Relaxed structures: YAgS2

In YAgS2, one Ag atom in 8 was replaced by Cu, Cd or Hg. All runs used one cell of 32 atoms, in which the atoms and the lattice relaxed.

Cu substituting for Ag in YAgS2 (P2/m), 1 in 8, relaxed in PBEsol:
32
Lattice="-6.2901 0 -6.8648 6.5487 0 -6.8642 6.4194 -7.9695 0.0003" pbc="T T T"
Y 0.254 0 -13.713
S 5.211 -5.962 -12.656
Ag 4.097 -3.985 -11.599
S 1.64 -4.035 -11.408
S 1.689 0 -11.363
Y 6.633 -5.977 -10.303
Y 0.214 -1.993 -10.303
S -1.253 0 -9.179
S 5.169 -4.013 -9.149
Cu 2.578 0 -9.083
Ag 2.709 -3.974 -8.98
Ag -3.705 0 -8.998
S 8.141 -6.077 -8.012
S 1.722 -1.892 -8.012
S 1.613 -5.979 -7.947
Y 6.6 -4.025 -6.869
Y 0.181 -3.945 -6.869
Y 0.157 0 -6.88
S 5.056 -5.979 -5.802
S -1.363 -1.991 -5.802
S 5.082 -2.008 -5.791
Ag 3.956 0 -4.757
Ag 3.968 -3.984 -4.734
Ag -2.409 0 -4.698
S 1.511 -3.935 -4.543
S 1.488 0 -4.536
Y 6.415 -6 -3.406
Y -0.004 -1.969 -3.406
S 5.039 -3.957 -2.285
S -1.57 0 -2.244
Ag 2.58 -3.995 -2.115
S 1.483 -1.991 -1.083

Cd substituting for Ag in YAgS2 (P2/m), 1 in 8, relaxed in PBEsol:
32
Lattice="-6.365 0 -6.8196 6.7032 0 -6.8923 6.5341 -7.9505 -0.0363" pbc="T T T"
S 5.347 -5.97 -12.668
Ag 4.241 -3.971 -11.583
S 1.764 -3.961 -11.394
S 1.783 0 -11.288
Y 6.729 -5.93 -10.313
Y 0.195 -2.021 -10.277
S 5.296 -3.959 -9.145
S -1.222 0 -9.131
Ag 2.819 -3.966 -8.972
Cd 2.983 0 -8.977
Ag -3.674 0 -8.815
S 8.236 -6.005 -7.968
S 1.715 -5.935 -7.875
S 1.702 -1.945 -7.931
Y 0.152 -3.962 -6.809
Y 6.686 -3.989 -6.846
Y -6.31 0 -6.763
Y 0.145 0 -6.783
Ag -2.986 0 -5.967
S 5.178 -1.98 -5.812
S 5.182 -5.992 -5.743
S -1.352 -1.958 -5.707
Ag 4.072 -3.98 -4.727
Ag 4.061 0 -4.704
S 1.595 -3.99 -4.538
S 1.599 0 -4.504
Y 6.67 -5.94 -3.426
Y 0.136 -2.011 -3.39
S 5.127 -3.992 -2.289
S -1.309 0 -2.272
Ag 2.65 -3.984 -2.116
S 1.546 -2.016 -1.019

Hg substituting for Ag in YAgS2 (P2/m), 1 in 8, spin-polarized, relaxed in PBEsol:
32
Lattice="-6.3406 0 -6.8495 6.6667 0 -6.9119 6.5036 -8.0075 -0.0312" pbc="T T T"
S 5.298 -5.962 -12.767
Ag 4.17 -3.957 -11.71
S 1.7 -3.998 -11.524
S 1.645 0 -11.518
Y 6.714 -6.005 -10.441
Y 0.21 -2.002 -10.409
S 5.259 -3.984 -9.296
S -1.299 0 -9.302
Ag 2.783 -4.037 -9.081
S 1.648 -6.038 -8.051
S 8.116 -5.981 -8.117
S 1.613 -2.027 -8.085
Ag -3.279 0 -7.837
Hg 3.362 0 -7.613
Y 0.164 -4.014 -6.958
Y 6.667 -3.994 -6.99
Y 0.133 0 -6.953
S 5.135 -6.011 -5.928
S -1.369 -1.996 -5.897
S 5.135 -2.046 -5.886
Ag -2.591 0 -4.905
Ag 4.007 -4.051 -4.829
Ag 3.963 0 -4.807
S 1.537 -4.01 -4.643
S 1.5 0 -4.622
Y 6.582 -6.003 -3.57
Y 0.079 -2.004 -3.538
S -1.422 0 -2.509
S 5.096 -4.024 -2.415
Ag 2.62 -3.97 -2.2
S 1.484 -1.97 -1.17
Y -0.063 0 -0.075
